PbBeS2 (P3m1)

This crystal was built from PbZnSe2 (P3m1; itself made from InSe by substitution) by replacing Se by S, then replacing Zn by Be.

How was it computed?
The geometry is from rev-vdW-DF2 (Quantum ESPRESSO, 45 Ry cutoff) under symmetry constraints. Single-point runs followed with the hybrid HSEsol (VASP) and rSCAN (GPAW).

Computing times, on virtual CPUs of a shared server
Method | k-points | One run
rev-vdW-DF2 (Quantum ESPRESSO) | 8×8×2 | 4.5 min on 8 CPUs
rSCAN (GPAW) | 8×8×2 | not given
HSEsol (VASP) | 5×5×1 | not given
One run is the wall time to compute the 8-atom cell from scratch, at fixed geometry with those k-points, plus any analysis of its bands, orbitals and charges, which differs between methods.

A machine-learned potential finds that this structure, once disturbed, distorts and gains at least 64 meV per atom. The HSEsol k-mesh misses a band edge, which was reached by a step of 0.25 eV along the rev-vdW-DF2 bands. Spin-orbit coupling is left out of the properties listed below, though the crystal holds Pb. The formation energy's elemental references include the S8 molecule.

Where are the atoms?
The crystal is trigonal (P3m1). Its primitive cell in JSON:
{"lattice_angstrom": [[3.6231, 0.0, 0.0], [-1.8116, 3.1377, 0.0], [0.0, 0.0, 15.1199]], "species": ["Be", "Be", "S", "S", "S", "S", "Pb", "Pb"], "fractional": [[0.0, 0.0, 0.3558], [0.3333, 0.6667, 0.8435], [0.6667, 0.3333, 0.8757], [0.6667, 0.3333, 0.1871], [0.3333, 0.6667, 0.694], [0.3333, 0.6667, 0.3803], [0.0, 0.0, 0.5859], [0.3333, 0.6667, 0.0777]]}

Pb has 3 S at 2.66 to 2.67 Å.

What does the calculation predict?
Property | Method and value
Band gap (eV) | rev-vdW-DF2 gives 0.37, HSEsol gives 0.84, rSCAN gives 0.57
Formation energy (eV/atom) | rev-vdW-DF2 gives −0.657
Volume per atom (Å³) | rev-vdW-DF2 gives 21.49

In rev-vdW-DF2 the gap is indirect; the valence edge is mainly S p; the conduction edge is mainly Pb p and S p.